Relaxed structures: ScRu

In ScRu, every Ru atom was replaced by Al, Cd or Pt. Each began in the structure of ScRu, and the atoms and the lattice relaxed within its symmetry.

ScRu (Pm-3m), relaxed in SCAN (GPAW):
{"group": "Pm-3m", "cell": {"a": 3.19}, "sites": [["Ru", "1a", 0, 0, 0], ["Sc", "1b", 0.5, 0.5, 0.5]]}

ScAl (Pm-3m), relaxed in PBEsol (VASP):
{"group": "Pm-3m", "cell": {"a": 3.346}, "sites": [["Al", "1a", 0, 0, 0], ["Sc", "1b", 0.5, 0.5, 0.5]]}

ScAl (Pm-3m), relaxed in SCAN (GPAW):
{"group": "Pm-3m", "cell": {"a": 3.364}, "sites": [["Al", "1a", 0, 0, 0], ["Sc", "1b", 0.5, 0.5, 0.5]]}

ScCd (Pm-3m), relaxed in SCAN (GPAW):
{"group": "Pm-3m", "cell": {"a": 3.502}, "sites": [["Cd", "1a", 0, 0, 0], ["Sc", "1b", 0.5, 0.5, 0.5]]}

ScPt (Pm-3m), relaxed in PBEsol (VASP):
{"group": "Pm-3m", "cell": {"a": 3.263}, "sites": [["Pt", "1a", 0, 0, 0], ["Sc", "1b", 0.5, 0.5, 0.5]]}

ScPt (Pm-3m), relaxed in SCAN (GPAW):
{"group": "Pm-3m", "cell": {"a": 3.262}, "sites": [["Pt", "1a", 0, 0, 0], ["Sc", "1b", 0.5, 0.5, 0.5]]}

ScCd (Pm-3m), held on the lattice of ScRu, relaxed in PBEsol (VASP):
{"group": "Pm-3m", "cell": {"a": 3.169}, "sites": [["Cd", "1a", 0, 0, 0], ["Sc", "1b", 0.5, 0.5, 0.5]]}

ScCd (Pm-3m), held on the lattice of ScRu, relaxed in PBE (GPAW):
{"group": "Pm-3m", "cell": {"a": 3.21}, "sites": [["Cd", "1a", 0, 0, 0], ["Sc", "1b", 0.5, 0.5, 0.5]]}

ScCd (Pm-3m), held on the lattice of ScRu, relaxed in SCAN (GPAW):
{"group": "Pm-3m", "cell": {"a": 3.19}, "sites": [["Cd", "1a", 0, 0, 0], ["Sc", "1b", 0.5, 0.5, 0.5]]}
